Relaxed structures: RbBiV2O6

In RbBiV2O6, every Bi atom was replaced by Sb or La. Each began in the structure of RbBiV2O6, and the atoms and the lattice relaxed within its symmetry.

RbBiV2O6 (I-42m), spin-polarized, unstable to distortion according to a learned potential, relaxed in PBEsol (VASP) (doubtful):
{"group": "I-42m", "cell": {"a": 5.407, "c": 7.719}, "sites": [["Bi", "2b", 0, 0, 0.5], ["O", "4c", 0, 0.5, 0], ["O", "8i", 0.2209, 0.2209, 0.2635], ["Rb", "2a", 0, 0, 0], ["V", "4d", 0, 0.5, 0.25]]}

RbSbV2O6 (I-42m), spin-polarized, unstable to distortion according to a learned potential, relaxed in PBEsol (VASP) (doubtful):
{"group": "I-42m", "cell": {"a": 5.377, "c": 7.703}, "sites": [["O", "4c", 0, 0.5, 0], ["O", "8i", 0.2089, 0.2089, 0.2701], ["Rb", "2a", 0, 0, 0], ["Sb", "2b", 0, 0, 0.5], ["V", "4d", 0, 0.5, 0.25]]}

RbLaV2O6 (Fm-3m), unstable to distortion according to a learned potential, relaxed in PBEsol (VASP):
{"group": "Fm-3m", "cell": {"a": 7.668}, "sites": [["La", "4b", 0, 0, 0.5], ["O", "24d", 0, 0.25, 0.25], ["Rb", "4a", 0, 0, 0], ["V", "8c", 0.25, 0.25, 0.25]]}
